Relaxed structures: C10H10Cl2HgN6O2

Hydrostatic pressure was applied to C10H10Cl2HgN6O2. The atoms and the lattice relaxed at each pressure.

C10H10Cl2HgN6O2 (P-1), relaxed in HSE06+D3 (VASP):
{"group": "P-1", "cell": {"a": 3.869, "b": 6.297, "c": 14.832, "alpha": 101.28, "beta": 93.0, "gamma": 96.2}, "sites": [["C", "2i", 0.2102, 0.8623, 0.5975], ["C", "2i", 0.3632, 0.7541, 0.6688], ["C", "2i", 0.3654, 0.8543, 0.761], ["C", "2i", 0.3986, 0.5297, 0.2898], ["C", "2i", 0.4003, 0.4311, 0.1973], ["Cl", "2i", 0.1376, 0.2387, 0.9453], ["H", "2i", 0.1144, 0.8368, 0.4599], ["H", "2i", 0.2672, 0.01, 0.781], ["H", "2i", 0.2999, 0.6855, 0.3095], ["H", "2i", 0.3061, 0.5069, 0.1427], ["H", "2i", 0.3416, 0.6332, 0.4916], ["Hg", "1d", 0.5, 0, 0], ["N", "2i", 0.2219, 0.7679, 0.5101], ["N", "2i", 0.4839, 0.7614, 0.8274], ["N", "2i", 0.485, 0.5633, 0.6433], ["O", "2i", 0.074, 0.0317, 0.6235]]}

C10H10Cl2HgN6O2 (P-1), relaxed in rVV10 (our DFT code):
{"group": "P-1", "cell": {"a": 3.818, "b": 6.308, "c": 14.444, "alpha": 100.85, "beta": 90.5, "gamma": 97.8}, "sites": [["C", "2i", 0.2141, 0.8616, 0.5988], ["C", "2i", 0.3668, 0.7546, 0.6716], ["C", "2i", 0.3711, 0.859, 0.7661], ["C", "2i", 0.4014, 0.5297, 0.2845], ["C", "2i", 0.4021, 0.4279, 0.1894], ["Cl", "2i", 0.0931, 0.2455, 0.9397], ["H", "2i", 0.1149, 0.8372, 0.4576], ["H", "2i", 0.2771, 0.0162, 0.7865], ["H", "2i", 0.3058, 0.6868, 0.3042], ["H", "2i", 0.3097, 0.5016, 0.1328], ["H", "2i", 0.3479, 0.6327, 0.4868], ["Hg", "1d", 0.5, 0, 0], ["N", "2i", 0.225, 0.7668, 0.5082], ["N", "2i", 0.485, 0.5611, 0.6457], ["N", "2i", 0.4863, 0.7674, 0.835], ["O", "2i", 0.0762, 0.0316, 0.6265]]}

C10H10Cl2HgN6O2 (P-1), relaxed in optPBE-vdW (VASP):
{"group": "P-1", "cell": {"a": 3.857, "b": 6.376, "c": 14.856, "alpha": 101.23, "beta": 92.53, "gamma": 96.93}, "sites": [["C", "2i", 0.2127, 0.8617, 0.5988], ["C", "2i", 0.3652, 0.7542, 0.6705], ["C", "2i", 0.3684, 0.8553, 0.7632], ["C", "2i", 0.3996, 0.5284, 0.2873], ["C", "2i", 0.4019, 0.4297, 0.1942], ["Cl", "2i", 0.1244, 0.2428, 0.9431], ["H", "2i", 0.1182, 0.8377, 0.4603], ["H", "2i", 0.2734, 0.0108, 0.7832], ["H", "2i", 0.302, 0.6836, 0.3068], ["H", "2i", 0.31, 0.5047, 0.1391], ["H", "2i", 0.3465, 0.6351, 0.491], ["Hg", "1d", 0.5, 0, 0], ["N", "2i", 0.2257, 0.7685, 0.5104], ["N", "2i", 0.4843, 0.763, 0.8304], ["N", "2i", 0.4856, 0.5632, 0.6448], ["O", "2i", 0.0742, 0.0302, 0.625]]}

C10H10Cl2HgN6O2 (P-1), relaxed in r2SCAN+rVV10+SOC (our DFT code):
{"group": "P-1", "cell": {"a": 3.73, "b": 6.323, "c": 14.56, "alpha": 101.71, "beta": 92.21, "gamma": 97.61}, "sites": [["C", "2i", 0.2184, 0.8648, 0.5985], ["C", "2i", 0.3712, 0.7578, 0.671], ["C", "2i", 0.3757, 0.8611, 0.765], ["C", "2i", 0.3984, 0.5261, 0.2864], ["C", "2i", 0.401, 0.4259, 0.1919], ["Cl", "2i", 0.1175, 0.243, 0.9442], ["H", "2i", 0.1167, 0.8373, 0.4585], ["H", "2i", 0.2836, 0.0185, 0.7855], ["H", "2i", 0.3025, 0.6827, 0.3065], ["H", "2i", 0.3115, 0.5007, 0.1359], ["H", "2i", 0.3477, 0.6336, 0.4891], ["Hg", "1d", 0.5, 0, 0], ["N", "2i", 0.2279, 0.7686, 0.509], ["N", "2i", 0.4883, 0.7685, 0.8329], ["N", "2i", 0.4885, 0.5654, 0.6449], ["O", "2i", 0.0827, 0.0342, 0.6254]]}

C10H10Cl2HgN6O2 (P-1), at 0.5 GPa, relaxed in HSE06+D3 (VASP):
{"group": "P-1", "cell": {"a": 3.814, "b": 6.218, "c": 14.678, "alpha": 101.32, "beta": 92.95, "gamma": 97.01}, "sites": [["C", "2i", 0.2109, 0.8612, 0.5978], ["C", "2i", 0.3645, 0.7525, 0.6699], ["C", "2i", 0.3657, 0.8544, 0.7629], ["C", "2i", 0.3966, 0.5332, 0.2878], ["C", "2i", 0.3997, 0.4333, 0.1944], ["Cl", "2i", 0.1256, 0.2403, 0.9434], ["H", "2i", 0.1146, 0.837, 0.4589], ["H", "2i", 0.2669, 0.0115, 0.7829], ["H", "2i", 0.296, 0.69, 0.3074], ["H", "2i", 0.3052, 0.509, 0.1391], ["H", "2i", 0.3454, 0.632, 0.4901], ["Hg", "1d", 0.5, 0, 0], ["N", "2i", 0.2232, 0.7668, 0.5095], ["N", "2i", 0.4835, 0.7609, 0.8301], ["N", "2i", 0.4872, 0.56, 0.6444], ["O", "2i", 0.0728, 0.0315, 0.6243]]}

C10H10Cl2HgN6O2 (P-1), at 0.5 GPa, relaxed in rVV10 (our DFT code):
{"group": "P-1", "cell": {"a": 3.781, "b": 6.253, "c": 14.357, "alpha": 100.84, "beta": 90.32, "gamma": 98.6}, "sites": [["C", "2i", 0.2137, 0.8608, 0.5987], ["C", "2i", 0.3669, 0.7535, 0.6718], ["C", "2i", 0.3722, 0.8593, 0.7667], ["C", "2i", 0.4016, 0.4292, 0.1883], ["C", "2i", 0.4021, 0.5322, 0.2839], ["Cl", "2i", 0.0893, 0.2482, 0.9381], ["H", "2i", 0.1126, 0.8364, 0.4569], ["H", "2i", 0.2786, 0.0176, 0.7872], ["H", "2i", 0.3065, 0.6903, 0.3036], ["H", "2i", 0.308, 0.5026, 0.1314], ["H", "2i", 0.3472, 0.6311, 0.4857], ["Hg", "1d", 0.5, 0, 0], ["N", "2i", 0.2232, 0.7654, 0.5076], ["N", "2i", 0.4839, 0.5585, 0.6458], ["N", "2i", 0.4872, 0.7674, 0.836], ["O", "2i", 0.076, 0.0317, 0.6269]]}

C10H10Cl2HgN6O2 (P-1), at 0.5 GPa, relaxed in r2SCAN+D3(BJ) (our DFT code):
{"group": "P-1", "cell": {"a": 3.714, "b": 6.287, "c": 14.425, "alpha": 101.55, "beta": 91.95, "gamma": 98.1}, "sites": [["C", "2i", 0.2162, 0.8629, 0.5986], ["C", "2i", 0.3678, 0.7556, 0.6717], ["C", "2i", 0.3718, 0.8598, 0.7663], ["C", "2i", 0.4034, 0.529, 0.2847], ["C", "2i", 0.4065, 0.428, 0.1895], ["Cl", "2i", 0.0963, 0.2419, 0.9414], ["H", "2i", 0.1162, 0.8368, 0.4576], ["H", "2i", 0.2802, 0.0176, 0.7866], ["H", "2i", 0.3076, 0.686, 0.3046], ["H", "2i", 0.3169, 0.5023, 0.1329], ["H", "2i", 0.3475, 0.6325, 0.4881], ["Hg", "1d", 0.5, 0, 0], ["N", "2i", 0.2265, 0.7672, 0.5084], ["N", "2i", 0.4832, 0.7671, 0.835], ["N", "2i", 0.4846, 0.5623, 0.6458], ["O", "2i", 0.0804, 0.0326, 0.6258]]}

C10H10Cl2HgN6O2 (P-1), at 0.5 GPa, relaxed in optPBE-vdW (VASP):
{"group": "P-1", "cell": {"a": 3.808, "b": 6.311, "c": 14.684, "alpha": 101.01, "beta": 91.83, "gamma": 97.8}, "sites": [["C", "2i", 0.2146, 0.8618, 0.599], ["C", "2i", 0.3686, 0.7546, 0.6712], ["C", "2i", 0.374, 0.8581, 0.7646], ["C", "2i", 0.3971, 0.5296, 0.2856], ["C", "2i", 0.3974, 0.4288, 0.1917], ["Cl", "2i", 0.1149, 0.2453, 0.9414], ["H", "2i", 0.1148, 0.8364, 0.4593], ["H", "2i", 0.2801, 0.015, 0.7846], ["H", "2i", 0.3, 0.686, 0.305], ["H", "2i", 0.3044, 0.503, 0.136], ["H", "2i", 0.3456, 0.6329, 0.4897], ["Hg", "1d", 0.5, 0, 0], ["N", "2i", 0.2241, 0.7668, 0.5098], ["N", "2i", 0.4871, 0.5616, 0.6456], ["N", "2i", 0.4898, 0.7658, 0.8326], ["O", "2i", 0.0771, 0.032, 0.6257]]}

C10H10Cl2HgN6O2 (P-1), at 0.5 GPa, relaxed in r2SCAN+rVV10+SOC (our DFT code):
{"group": "P-1", "cell": {"a": 3.687, "b": 6.283, "c": 14.373, "alpha": 101.54, "beta": 91.71, "gamma": 98.49}, "sites": [["C", "2i", 0.2197, 0.864, 0.5986], ["C", "2i", 0.3724, 0.7574, 0.672], ["C", "2i", 0.3782, 0.8629, 0.7668], ["C", "2i", 0.4004, 0.5272, 0.284], ["C", "2i", 0.4027, 0.4253, 0.1885], ["Cl", "2i", 0.0984, 0.2444, 0.9414], ["H", "2i", 0.1152, 0.8363, 0.4572], ["H", "2i", 0.2883, 0.0214, 0.7871], ["H", "2i", 0.3054, 0.6846, 0.3038], ["H", "2i", 0.3137, 0.4993, 0.1315], ["H", "2i", 0.3483, 0.6322, 0.4876], ["Hg", "1d", 0.5, 0, 0], ["N", "2i", 0.2275, 0.7672, 0.5081], ["N", "2i", 0.4874, 0.5636, 0.6461], ["N", "2i", 0.4885, 0.7703, 0.8358], ["O", "2i", 0.0845, 0.0342, 0.626]]}

C10H10Cl2HgN6O2 (P-1), at 1 GPa, relaxed in HSE06+D3 (VASP):
{"group": "P-1", "cell": {"a": 3.764, "b": 6.18, "c": 14.486, "alpha": 101.17, "beta": 92.42, "gamma": 97.66}, "sites": [["C", "2i", 0.2121, 0.8611, 0.5982], ["C", "2i", 0.3655, 0.7526, 0.6712], ["C", "2i", 0.366, 0.8564, 0.7651], ["C", "2i", 0.3971, 0.5337, 0.285], ["C", "2i", 0.4012, 0.4322, 0.1906], ["Cl", "2i", 0.1083, 0.2406, 0.9414], ["H", "2i", 0.1133, 0.8361, 0.4579], ["H", "2i", 0.2674, 0.0144, 0.7849], ["H", "2i", 0.2959, 0.6911, 0.3044], ["H", "2i", 0.307, 0.5072, 0.1343], ["H", "2i", 0.3463, 0.6305, 0.4889], ["Hg", "1d", 0.5, 0, 0], ["N", "2i", 0.223, 0.7656, 0.5089], ["N", "2i", 0.4822, 0.7632, 0.8334], ["N", "2i", 0.4876, 0.5589, 0.646], ["O", "2i", 0.0743, 0.0326, 0.6251]]}

C10H10Cl2HgN6O2 (P-1), at 1 GPa, relaxed in rVV10 (our DFT code):
{"group": "P-1", "cell": {"a": 3.748, "b": 6.206, "c": 14.313, "alpha": 100.97, "beta": 90.42, "gamma": 99.22}, "sites": [["C", "2i", 0.2143, 0.8607, 0.5987], ["C", "2i", 0.3678, 0.7531, 0.6719], ["C", "2i", 0.3729, 0.8597, 0.7672], ["C", "2i", 0.4007, 0.5338, 0.2837], ["C", "2i", 0.4007, 0.4302, 0.1877], ["Cl", "2i", 0.0887, 0.2508, 0.9371], ["H", "2i", 0.1117, 0.8363, 0.4564], ["H", "2i", 0.2792, 0.0188, 0.7877], ["H", "2i", 0.304, 0.6924, 0.3035], ["H", "2i", 0.3063, 0.5034, 0.1306], ["H", "2i", 0.348, 0.6303, 0.485], ["Hg", "1d", 0.5, 0, 0], ["N", "2i", 0.2231, 0.7649, 0.5072], ["N", "2i", 0.4849, 0.5571, 0.6458], ["N", "2i", 0.4873, 0.7673, 0.8366], ["O", "2i", 0.0763, 0.0324, 0.6271]]}

C10H10Cl2HgN6O2 (P-1), at 1 GPa, relaxed in r2SCAN+D3(BJ) (our DFT code):
{"group": "P-1", "cell": {"a": 3.68, "b": 6.244, "c": 14.317, "alpha": 101.47, "beta": 91.6, "gamma": 98.8}, "sites": [["C", "2i", 0.2173, 0.8625, 0.5985], ["C", "2i", 0.3696, 0.7553, 0.672], ["C", "2i", 0.3749, 0.861, 0.7671], ["C", "2i", 0.403, 0.5305, 0.2839], ["C", "2i", 0.4056, 0.4285, 0.1881], ["Cl", "2i", 0.0895, 0.2443, 0.9397], ["H", "2i", 0.114, 0.836, 0.4568], ["H", "2i", 0.2846, 0.0198, 0.7874], ["H", "2i", 0.3074, 0.6882, 0.3037], ["H", "2i", 0.3159, 0.5025, 0.131], ["H", "2i", 0.3473, 0.6312, 0.4869], ["Hg", "1d", 0.5, 0, 0], ["N", "2i", 0.2254, 0.766, 0.5077], ["N", "2i", 0.4849, 0.5607, 0.6461], ["N", "2i", 0.4852, 0.7679, 0.8363], ["O", "2i", 0.0819, 0.0332, 0.6262]]}

C10H10Cl2HgN6O2 (P-1), at 1 GPa, relaxed in optPBE-vdW (VASP):
{"group": "P-1", "cell": {"a": 3.764, "b": 6.28, "c": 14.535, "alpha": 101.0, "beta": 91.42, "gamma": 98.56}, "sites": [["C", "2i", 0.215, 0.8611, 0.599], ["C", "2i", 0.3685, 0.7541, 0.6718], ["C", "2i", 0.3746, 0.8593, 0.7659], ["C", "2i", 0.3998, 0.5307, 0.284], ["C", "2i", 0.4, 0.4286, 0.1894], ["Cl", "2i", 0.1005, 0.2465, 0.9394], ["H", "2i", 0.1138, 0.8358, 0.4582], ["H", "2i", 0.282, 0.0171, 0.7859], ["H", "2i", 0.3032, 0.6878, 0.3033], ["H", "2i", 0.3072, 0.5021, 0.1329], ["H", "2i", 0.3462, 0.6319, 0.4882], ["Hg", "1d", 0.5, 0, 0], ["N", "2i", 0.2237, 0.7658, 0.5089], ["N", "2i", 0.4853, 0.5599, 0.6463], ["N", "2i", 0.4886, 0.767, 0.8346], ["O", "2i", 0.0777, 0.0319, 0.6262]]}

C10H10Cl2HgN6O2 (P-1), at 1 GPa, relaxed in r2SCAN+rVV10+SOC (our DFT code):
{"group": "P-1", "cell": {"a": 3.651, "b": 6.247, "c": 14.276, "alpha": 101.57, "beta": 91.57, "gamma": 99.11}, "sites": [["C", "2i", 0.22, 0.8634, 0.5986], ["C", "2i", 0.373, 0.7567, 0.6723], ["C", "2i", 0.3794, 0.8635, 0.7677], ["C", "2i", 0.4008, 0.5288, 0.2831], ["C", "2i", 0.4032, 0.4261, 0.187], ["Cl", "2i", 0.09, 0.2462, 0.9395], ["H", "2i", 0.1134, 0.8357, 0.4564], ["H", "2i", 0.2903, 0.0229, 0.788], ["H", "2i", 0.3055, 0.6868, 0.3029], ["H", "2i", 0.3141, 0.4998, 0.1296], ["H", "2i", 0.3481, 0.6309, 0.4864], ["Hg", "1d", 0.5, 0, 0], ["N", "2i", 0.2264, 0.7661, 0.5074], ["N", "2i", 0.4871, 0.5618, 0.6464], ["N", "2i", 0.4885, 0.7706, 0.8372], ["O", "2i", 0.0851, 0.0344, 0.6264]]}

C10H10Cl2HgN6O2 (P-1), at 1.5 GPa, relaxed in rVV10 (our DFT code):
{"group": "P-1", "cell": {"a": 3.714, "b": 6.17, "c": 14.278, "alpha": 101.13, "beta": 90.54, "gamma": 99.68}, "sites": [["C", "2i", 0.2165, 0.8612, 0.5986], ["C", "2i", 0.371, 0.7534, 0.6719], ["C", "2i", 0.3773, 0.861, 0.7674], ["C", "2i", 0.3977, 0.5349, 0.2838], ["C", "2i", 0.3982, 0.4309, 0.1875], ["Cl", "2i", 0.0887, 0.2529, 0.936], ["H", "2i", 0.1099, 0.8359, 0.4561], ["H", "2i", 0.2847, 0.0212, 0.7882], ["H", "2i", 0.3004, 0.694, 0.3037], ["H", "2i", 0.304, 0.5044, 0.1302], ["H", "2i", 0.348, 0.6293, 0.4843], ["Hg", "1d", 0.5, 0, 0], ["N", "2i", 0.223, 0.7644, 0.5069], ["N", "2i", 0.4874, 0.5564, 0.6456], ["N", "2i", 0.4904, 0.7677, 0.837], ["O", "2i", 0.0789, 0.034, 0.6274]]}

C10H10Cl2HgN6O2 (P-1), at 1.5 GPa, relaxed in optPBE-vdW (VASP):
{"group": "P-1", "cell": {"a": 3.733, "b": 6.243, "c": 14.436, "alpha": 101.02, "beta": 91.2, "gamma": 99.21}, "sites": [["C", "2i", 0.2157, 0.8608, 0.5989], ["C", "2i", 0.3691, 0.7536, 0.6721], ["C", "2i", 0.3747, 0.8599, 0.7667], ["C", "2i", 0.4, 0.5318, 0.2833], ["C", "2i", 0.4006, 0.4288, 0.188], ["Cl", "2i", 0.0926, 0.2484, 0.9378], ["H", "2i", 0.113, 0.8353, 0.4574], ["H", "2i", 0.2823, 0.0184, 0.7867], ["H", "2i", 0.303, 0.6894, 0.3025], ["H", "2i", 0.3073, 0.5017, 0.1311], ["H", "2i", 0.3467, 0.6309, 0.487], ["Hg", "1d", 0.5, 0, 0], ["N", "2i", 0.2235, 0.765, 0.5082], ["N", "2i", 0.4853, 0.5587, 0.6465], ["N", "2i", 0.4878, 0.7675, 0.8359], ["O", "2i", 0.0784, 0.0322, 0.6265]]}

C10H10Cl2HgN6O2 (P-1), at 1.5 GPa, relaxed in r2SCAN+rVV10+SOC (our DFT code):
{"group": "P-1", "cell": {"a": 3.638, "b": 6.183, "c": 14.213, "alpha": 101.47, "beta": 91.36, "gamma": 99.73}, "sites": [["C", "2i", 0.2194, 0.8628, 0.5986], ["C", "2i", 0.3731, 0.7558, 0.6725], ["C", "2i", 0.38, 0.8635, 0.768], ["C", "2i", 0.3977, 0.5307, 0.283], ["C", "2i", 0.3986, 0.4268, 0.1865], ["Cl", "2i", 0.0931, 0.2494, 0.9387], ["H", "2i", 0.113, 0.8357, 0.456], ["H", "2i", 0.2887, 0.0233, 0.7885], ["H", "2i", 0.3007, 0.6892, 0.3028], ["H", "2i", 0.3053, 0.4998, 0.1289], ["H", "2i", 0.3495, 0.6302, 0.4858], ["Hg", "1d", 0.5, 0, 0], ["N", "2i", 0.2258, 0.7653, 0.5071], ["N", "2i", 0.488, 0.56, 0.6464], ["N", "2i", 0.491, 0.7705, 0.8378], ["O", "2i", 0.0833, 0.0346, 0.6266]]}
